Relaxed structures: BiFeO3

In BiFeO3, the spins of the Fe atoms were started parallel, alternating in sign from one plane of Fe to the next, or absent. The atoms, the lattice and the sizes of the moments relaxed in each state.

BiFeO3 (R3c), spins ferromagnetic, relaxed in PBEsol (Quantum ESPRESSO):
{"group": "R3c", "cell": {"a": 5.471, "c": 13.399}, "sites": [["Bi", "6a", 0, 0, 0.0104], ["Fe", "6a", 0, 0, 0.2844], ["O", "18b", 0.0113, 0.4433, 0.0428]]}
